Relaxed structures: Ti3S4Se2

One point defect at a time was put into Ti3S4Se2: S vacancy (site 1 of 4); S vacancy (site 4 of 4). The perfect cell has 36 atoms. Its lattice was held, and the atoms relaxed.

A neutral S vacancy (site 1 of 4) in Ti3S4Se2 (P3m1), 36-atom cell, relaxed in r2SCAN+D3(BJ):
{"group": "P3m1", "cell": {"a": 6.883, "c": 17.505}, "sites": [["S", "1c", "2/3", "1/3", 0.0888], ["S", "1c", "2/3", "1/3", 0.4156], ["S", "1c", "2/3", "1/3", 0.7536], ["S", "3d", 0.1621, 0.3242, 0.0711], ["S", "3d", 0.1663, 0.3325, 0.7541], ["S", "3d", 0.1664, 0.3328, 0.416], ["S", "3d", 0.5028, 0.0055, 0.9178], ["Se", "1a", 0, 0, 0.2472], ["Se", "1a", 0, 0, 0.5853], ["Se", "3d", 0.0005, 0.5003, 0.5856], ["Se", "3d", 0.0014, 0.5007, 0.2476], ["Ti", "1b", "1/3", "2/3", 0.3398], ["Ti", "1b", "1/3", "2/3", 0.6773], ["Ti", "1b", "1/3", "2/3", 0.9934], ["Ti", "3d", 0.3333, 0.1666, 0.3388], ["Ti", "3d", 0.3335, 0.1667, 0.6766], ["Ti", "3d", 0.3668, 0.1834, 0.0033]]}

A neutral S vacancy (site 1 of 4) in Ti3S4Se2 (P3m1), 36-atom cell, relaxed in rVV10:
{"group": "P3m1", "cell": {"a": 6.965, "c": 17.624}, "sites": [["S", "1c", "2/3", "1/3", 0.0881], ["S", "1c", "2/3", "1/3", 0.4159], ["S", "1c", "2/3", "1/3", 0.7544], ["S", "3d", 0.1622, 0.3244, 0.0714], ["S", "3d", 0.1662, 0.3324, 0.755], ["S", "3d", 0.1664, 0.3329, 0.4162], ["S", "3d", 0.5029, 0.0058, 0.9172], ["Se", "1a", 0, 0, 0.246], ["Se", "1a", 0, 0, 0.5848], ["Se", "3d", 0.0005, 0.5003, 0.585], ["Se", "3d", 0.0015, 0.5007, 0.2463], ["Ti", "1b", "1/3", "2/3", 0.3403], ["Ti", "1b", "1/3", "2/3", 0.6785], ["Ti", "1b", "1/3", "2/3", 0.9927], ["Ti", "3d", 0.3333, 0.1666, 0.3391], ["Ti", "3d", 0.3335, 0.1667, 0.6777], ["Ti", "3d", 0.3648, 0.1824, 0.003]]}

A neutral S vacancy (site 4 of 4) in Ti3S4Se2 (P3m1), 36-atom cell, relaxed in r2SCAN+D3(BJ):
{"group": "P3m1", "cell": {"a": 6.883, "c": 17.505}, "sites": [["S", "1b", "1/3", "2/3", 0.4162], ["S", "1b", "1/3", "2/3", 0.7538], ["S", "1c", "2/3", "1/3", 0.9079], ["S", "3d", 0.1711, 0.3422, 0.9253], ["S", "3d", 0.3322, 0.1661, 0.4157], ["S", "3d", 0.3328, 0.1664, 0.7537], ["S", "3d", 0.3391, 0.1695, 0.0786], ["Se", "1c", "2/3", "1/3", 0.248], ["Se", "1c", "2/3", "1/3", 0.5855], ["Se", "3d", 0.1667, 0.3334, 0.5854], ["Se", "3d", 0.1675, 0.3351, 0.2472], ["Ti", "1a", 0, 0, 0.0031], ["Ti", "1a", 0, 0, 0.3379], ["Ti", "1a", 0, 0, 0.6764], ["Ti", "3d", 0.0003, 0.5001, 0.6767], ["Ti", "3d", 0.5002, 0.0004, 0.3394], ["Ti", "3d", 0.5166, 0.0332, 0.993]]}

A neutral S vacancy (site 4 of 4) in Ti3S4Se2 (P3m1), 36-atom cell, relaxed in rVV10:
{"group": "P3m1", "cell": {"a": 6.965, "c": 17.624}, "sites": [["S", "1a", 0, 0, 0.4164], ["S", "1a", 0, 0, 0.7546], ["S", "1b", "1/3", "2/3", 0.9082], ["S", "3d", 0.0062, 0.5031, 0.0791], ["S", "3d", 0.3248, 0.1624, 0.9248], ["S", "3d", 0.5003, 0.0006, 0.7545], ["S", "3d", 0.5006, 0.0012, 0.4158], ["Se", "1b", "1/3", "2/3", 0.2467], ["Se", "1b", "1/3", "2/3", 0.5848], ["Se", "3d", 0.3313, 0.1656, 0.2458], ["Se", "3d", 0.3332, 0.1666, 0.5846], ["Ti", "1c", "2/3", "1/3", 0.0037], ["Ti", "1c", "2/3", "1/3", 0.3379], ["Ti", "1c", "2/3", "1/3", 0.6772], ["Ti", "3d", 0.1665, 0.3331, 0.6776], ["Ti", "3d", 0.1669, 0.3338, 0.3397], ["Ti", "3d", 0.1824, 0.3648, 0.9929]]}
